Crystal record: FeNiGe2O6 (R-3)

This crystal was derived from FeNiC2O6 (R-3; itself made from FeCO3 by substitution) by replacing C by Ge.

PBE: plane-wave DFT (VASP), gave the structure
MACE-MPA-0: machine-learned potential, relaxed for itself
LDA: plane-wave DFT (Quantum ESPRESSO), at the PBE geometry

Computing times, on virtual CPUs of a shared server
Method | k-points | One run
PBE (VASP) | 9×9×9 | not given
LDA (Quantum ESPRESSO) | 9×9×9 | 5.4 min on 12 CPUs
MACE-MPA-0 | n/a | under 1 s on 1 CPU
One run is the wall time to compute the 10-atom cell from scratch, at fixed geometry with those k-points, plus any analysis of its bands, orbitals and charges, which differs between methods.

An atom moved by 1.0 Å as the cell relaxed, so its bonds may not be those that it was built with. The density of states is a broadened average over interpolated bands, and can be 20% or more from the value at the Fermi level itself. PBE often misses the gap of magnetic compounds like this one. Bulk FeNiGe2O6 was computed with parallel spins. At its relaxed geometry under PBE, one antiparallel start ends about 75 meV per magnetic atom lower, so the moment, gap and stability given are not the ground state's.

The crystal is trigonal (R-3). Its primitive cell in extended XYZ format, in Å:
10
Lattice="2.5282 1.4597 5.0892 -2.5282 1.4597 5.0892 0 -2.9193 5.0892" pbc="T T T"
Ge 0 0 12.46
Ge 0 0 2.807
O -1.812 0.089 6.583
O 0.829 -1.613 6.583
O -0.983 -1.524 8.684
O 0.983 1.524 6.583
O 1.812 -0.089 8.684
O -0.829 1.613 8.684
Fe 0 0 0
Ni 0 0 7.634

At 0 K, MACE-MPA-0 finds no imaginary vibration in a supercell of 80 atoms.

Property | Method and value
Formation energy (eV/atom) | PBE gives −1.223
Spin moment per atom (μB) | PBE gives 0.60, LDA gives 0.42
Volume per atom (Å³) | PBE gives 11.27, MACE-MPA-0 gives 11.39
Bulk modulus (GPa) | MACE-MPA-0 gives 115
Density of states at E_F (states/eV per atom) | PBE gives 0.53, LDA gives 1.05

It has no band gap in PBE, and the states at the Fermi level are mainly Fe d. In Quantum ESPRESSO, PBE converged to another spin state.